Relaxed structures: MoTlOCl4

Biaxial strain was applied to MoTlOCl4 in the (100) plane. Positive strain is tensile. Indices refer to the conventional cell of the ordered crystal (C2). The atoms and the rest of the lattice relaxed, so that the only stress is the imposed one.

MoTlOCl4 (C2), spin-polarized, relaxed in vdW-DF-C09 (SIESTA):
{"group": "C2", "cell": {"a": 11.44, "b": 3.925, "c": 7.242, "beta": 109.66}, "sites": [["Cl", "4c", 0.147, 0.5149, 0.3432], ["Cl", "4c", 0.1561, 0.5164, 0.8082], ["Mo", "2b", 0, 0.4307, 0.5], ["O", "2b", 0, 0.9882, 0.5], ["Tl", "2a", 0, 0.0048, 0]]}

MoTlOCl4 (C2), -1.5% biaxial strain in the (100) plane, spin-polarized, relaxed in r2SCAN+rVV10 (our DFT code):
{"group": "C2", "cell": {"a": 11.933, "b": 3.981, "c": 7.223, "beta": 108.76}, "sites": [["Cl", "4c", 0.1413, 0.5173, 0.3417], ["Cl", "4c", 0.1497, 0.5155, 0.8035], ["Mo", "2b", 0, 0.4218, 0.5], ["O", "2b", 0, 0.9964, 0.5], ["Tl", "2a", 0, 0.0025, 0]]}

MoTlOCl4 (C2), -1.5% biaxial strain in the (100) plane, spin-polarized, relaxed in rVV10 (our DFT code):
{"group": "C2", "cell": {"a": 11.917, "b": 4.01, "c": 7.322, "beta": 109.15}, "sites": [["Cl", "4c", 0.1432, 0.5165, 0.3425], ["Cl", "4c", 0.1522, 0.5156, 0.805], ["Mo", "2b", 0, 0.4241, 0.5], ["O", "2b", 0, 0.9953, 0.5], ["Tl", "2a", 0, 0.0028, 0]]}

MoTlOCl4 (C2), -1.5% biaxial strain in the (100) plane, spin-polarized, relaxed in vdW-DF-C09 (SIESTA):
{"group": "C2", "cell": {"a": 11.545, "b": 3.865, "c": 7.136, "beta": 108.8}, "sites": [["Cl", "4c", 0.1476, 0.5133, 0.341], ["Cl", "4c", 0.1544, 0.5126, 0.8104], ["Mo", "2b", 0, 0.4428, 0.5], ["O", "2b", 0, 0.9884, 0.5], ["Tl", "2a", 0, 0.0034, 0]]}

MoTlOCl4 (C2), -0.75% biaxial strain in the (100) plane, spin-polarized, relaxed in r2SCAN+rVV10 (our DFT code):
{"group": "C2", "cell": {"a": 11.866, "b": 4.012, "c": 7.278, "beta": 109.17}, "sites": [["Cl", "4c", 0.1412, 0.5176, 0.3425], ["Cl", "4c", 0.1508, 0.5157, 0.8028], ["Mo", "2b", 0, 0.4196, 0.5], ["O", "2b", 0, 0.998, 0.5], ["Tl", "2a", 0, 0.0022, 0]]}

MoTlOCl4 (C2), -0.75% biaxial strain in the (100) plane, spin-polarized, relaxed in rVV10 (our DFT code):
{"group": "C2", "cell": {"a": 11.852, "b": 4.04, "c": 7.378, "beta": 109.59}, "sites": [["Cl", "4c", 0.143, 0.5167, 0.3434], ["Cl", "4c", 0.1534, 0.5159, 0.8044], ["Mo", "2b", 0, 0.4218, 0.5], ["O", "2b", 0, 0.9969, 0.5], ["Tl", "2a", 0, 0.0025, 0]]}

MoTlOCl4 (C2), -0.75% biaxial strain in the (100) plane, spin-polarized, relaxed in vdW-DF-C09 (SIESTA):
{"group": "C2", "cell": {"a": 11.496, "b": 3.894, "c": 7.19, "beta": 109.26}, "sites": [["Cl", "4c", 0.1472, 0.514, 0.3423], ["Cl", "4c", 0.1552, 0.5154, 0.8091], ["Mo", "2b", 0, 0.4355, 0.5], ["O", "2b", 0, 0.9877, 0.5], ["Tl", "2a", 0, 0.0044, 0]]}

MoTlOCl4 (C2), +0.75% biaxial strain in the (100) plane, spin-polarized, relaxed in r2SCAN+rVV10 (our DFT code):
{"group": "C2", "cell": {"a": 11.741, "b": 4.072, "c": 7.387, "beta": 110.09}, "sites": [["Cl", "4c", 0.1408, 0.5179, 0.3443], ["Cl", "4c", 0.1535, 0.5159, 0.8016], ["Mo", "2b", 0, 0.4156, 0.5], ["O", "2b", 0, 0.0015, 0.5], ["Tl", "2a", 0, 0.0018, 0]]}

MoTlOCl4 (C2), +0.75% biaxial strain in the (100) plane, spin-polarized, relaxed in rVV10 (our DFT code):
{"group": "C2", "cell": {"a": 11.737, "b": 4.102, "c": 7.489, "beta": 110.59}, "sites": [["Cl", "4c", 0.1423, 0.517, 0.3451], ["Cl", "4c", 0.1561, 0.5163, 0.8033], ["Mo", "2b", 0, 0.4174, 0.5], ["O", "2b", 0, 0.0002, 0.5], ["Tl", "2a", 0, 0.0022, 0]]}

MoTlOCl4 (C2), +0.75% biaxial strain in the (100) plane, spin-polarized, relaxed in vdW-DF-C09 (SIESTA):
{"group": "C2", "cell": {"a": 11.379, "b": 3.953, "c": 7.298, "beta": 110.06}, "sites": [["Cl", "4c", 0.1467, 0.5153, 0.3441], ["Cl", "4c", 0.1571, 0.5171, 0.8073], ["Mo", "2b", 0, 0.4271, 0.5], ["O", "2b", 0, 0.989, 0.5], ["Tl", "2a", 0, 0.0054, 0]]}

MoTlOCl4 (C2), +1.5% biaxial strain in the (100) plane, spin-polarized, relaxed in r2SCAN+rVV10 (our DFT code):
{"group": "C2", "cell": {"a": 11.685, "b": 4.103, "c": 7.442, "beta": 110.59}, "sites": [["Cl", "4c", 0.1405, 0.5179, 0.3451], ["Cl", "4c", 0.155, 0.516, 0.801], ["Mo", "2b", 0, 0.4139, 0.5], ["O", "2b", 0, 0.0034, 0.5], ["Tl", "2a", 0, 0.0013, 0]]}

MoTlOCl4 (C2), +1.5% biaxial strain in the (100) plane, spin-polarized, relaxed in rVV10 (our DFT code):
{"group": "C2", "cell": {"a": 11.683, "b": 4.132, "c": 7.545, "beta": 111.14}, "sites": [["Cl", "4c", 0.1419, 0.5171, 0.346], ["Cl", "4c", 0.1578, 0.5165, 0.8028], ["Mo", "2b", 0, 0.4155, 0.5], ["O", "2b", 0, 0.0019, 0.5], ["Tl", "2a", 0, 0.0018, 0]]}

MoTlOCl4 (C2), +1.5% biaxial strain in the (100) plane, spin-polarized, relaxed in vdW-DF-C09 (SIESTA):
{"group": "C2", "cell": {"a": 11.327, "b": 3.982, "c": 7.352, "beta": 110.5}, "sites": [["Cl", "4c", 0.1464, 0.5158, 0.3451], ["Cl", "4c", 0.1582, 0.5175, 0.8066], ["Mo", "2b", 0, 0.4243, 0.5], ["O", "2b", 0, 0.9904, 0.5], ["Tl", "2a", 0, 0.0051, 0]]}

MoTlOCl4 (C2), +1.5% biaxial strain in the (100) plane, other dimensions held, spin-polarized, relaxed in r2SCAN+rVV10 (our DFT code):
{"group": "C2", "cell": {"a": 11.831, "b": 4.103, "c": 7.442, "beta": 109.88}, "sites": [["Cl", "4c", 0.1396, 0.5182, 0.3447], ["Cl", "4c", 0.1519, 0.5157, 0.7988], ["Mo", "2b", 0, 0.4143, 0.5], ["O", "2b", 0, 0.0038, 0.5], ["Tl", "2a", 0, 0.0005, 0]]}

MoTlOCl4 (C2), +1.5% biaxial strain in the (100) plane, other dimensions held, spin-polarized, relaxed in rVV10 (our DFT code):
{"group": "C2", "cell": {"a": 11.813, "b": 4.132, "c": 7.545, "beta": 110.35}, "sites": [["Cl", "4c", 0.1412, 0.5175, 0.3454], ["Cl", "4c", 0.1547, 0.5161, 0.8004], ["Mo", "2b", 0, 0.4159, 0.5], ["O", "2b", 0, 0.0024, 0.5], ["Tl", "2a", 0, 0.001, 0]]}

MoTlOCl4 (C2), +1.5% biaxial strain in the (100) plane, other dimensions held, spin-polarized, relaxed in vdW-DF-C09 (SIESTA):
{"group": "C2", "cell": {"a": 11.461, "b": 3.982, "c": 7.353, "beta": 109.96}, "sites": [["Cl", "4c", 0.1455, 0.5163, 0.3449], ["Cl", "4c", 0.1557, 0.5169, 0.8049], ["Mo", "2b", 0, 0.4244, 0.5], ["O", "2b", 0, 0.9905, 0.5], ["Tl", "2a", 0, 0.0052, 0]]}
